Relaxed structures: Pd2B

In Pd2B, one Pd atom in 16 was replaced by Mg or Al. All runs used one cell of 24 atoms, in which the atoms and the lattice relaxed.

Mg substituting for Pd in Pd2B (Pnnm), 1 in 16, relaxed in r2SCAN:
24
Lattice="4.6952 5.2987 0 4.6009 -5.2076 0 4.648 0.0456 -6.3197" pbc="T T T"
B 6.93 -2.532 -4.765
Pd 5.724 -0.765 -4.78
Pd 8.124 -4.313 -4.744
Pd 10.468 -0.761 -4.738
Pd 8.183 0.908 -4.746
B 7.125 2.728 -4.599
Pd 5.827 -3.393 -3.162
Pd 8.11 -1.647 -3.245
B 4.695 0.076 -3.159
B 9.343 0.122 -3.161
Pd 5.874 1.86 -3.157
Pd 8.158 3.606 -3.075
B 7.078 -2.525 -1.721
Pd 5.82 -0.807 -1.582
Pd 3.535 0.863 -1.574
Pd 8.171 0.94 -1.576
B 6.977 2.722 -1.555
Pd 5.772 4.488 -1.539
Mg 5.607 -3.377 0
Pd 3.432 -1.715 0
B 9.059 -0.113 0
B 4.694 0.043 0
Pd 5.877 1.839 0
Pd 3.449 3.3 0

Mg substituting for Pd in Pd2B (Pnnm), 1 in 16, relaxed in PBEsol:
24
Lattice="4.6761 5.2655 0 4.5752 -5.1688 0 4.6256 0.0484 -6.2533" pbc="T T T"
Pd 8.066 -4.28 -4.687
B 6.894 -2.508 -4.714
Pd 5.705 -0.753 -4.732
Pd 10.435 -0.744 -4.687
Pd 8.128 0.901 -4.697
B 7.095 2.714 -4.545
Pd 8.086 -1.628 -3.216
Pd 5.78 -3.361 -3.13
B 4.674 0.08 -3.124
B 9.299 0.128 -3.129
Pd 5.831 1.856 -3.123
Pd 8.136 3.589 -3.037
B 7.044 -2.503 -1.708
Pd 5.809 -0.793 -1.567
Pd 3.502 0.853 -1.556
Pd 8.117 0.937 -1.566
B 6.944 2.709 -1.54
Pd 5.755 4.464 -1.521
Mg 5.583 -3.359 0
Pd 3.421 -1.697 0
B 9.008 -0.104 0
B 4.672 0.042 0
Pd 5.84 1.826 0
Pd 3.447 3.276 0

Al substituting for Pd in Pd2B (Pnnm), 1 in 16, relaxed in r2SCAN:
24
Lattice="4.5939 5.2725 0 4.5769 -5.2554 0 4.5854 0.0085 -6.347" pbc="T T T"
Pd 8.118 -4.333 -4.788
B 6.863 -2.586 -4.777
Pd 10.299 -0.859 -4.764
Pd 5.676 -0.819 -4.789
Pd 8.042 0.844 -4.78
B 6.935 2.642 -4.667
Pd 5.78 -3.481 -3.204
Pd 7.988 -1.725 -3.202
B 4.599 0.02 -3.162
B 9.185 0.028 -3.185
Pd 5.789 1.783 -3.143
Pd 7.996 3.539 -3.145
B 6.927 -2.622 -1.68
Pd 5.714 -0.867 -1.583
Pd 3.457 0.836 -1.567
Pd 8.127 0.931 -1.559
B 6.872 2.678 -1.57
Pd 5.685 4.445 -1.558
Al 5.571 -3.39 0
Pd 3.486 -1.818 0
B 4.623 0.031 0
Pd 5.776 1.82 0
Pd 3.365 3.336 0
B 4.455 5.112 0

Al substituting for Pd in Pd2B (Pnnm), 1 in 16, relaxed in PBEsol:
24
Lattice="4.5801 5.2452 0 4.545 -5.2123 0 4.5625 0.0164 -6.2799" pbc="T T T"
Pd 8.042 -4.297 -4.729
B 6.824 -2.55 -4.727
Pd 5.654 -0.793 -4.745
Pd 10.269 -0.828 -4.708
Pd 7.992 0.847 -4.733
B 6.911 2.637 -4.612
Pd 5.727 -3.438 -3.168
Pd 7.961 -1.698 -3.175
B 9.141 0.048 -3.151
B 4.579 0.031 -3.129
Pd 5.744 1.791 -3.112
Pd 7.979 3.531 -3.105
B 6.894 -2.591 -1.668
Pd 5.706 -0.845 -1.572
Pd 8.06 0.932 -1.551
B 6.842 2.679 -1.553
Pd 3.43 0.831 -1.547
Pd 5.672 4.435 -1.535
Al 5.547 -3.396 0
Pd 3.477 -1.796 0
B 8.959 -0.129 0
B 4.611 0.031 0
Pd 5.743 1.816 0
Pd 3.364 3.311 0
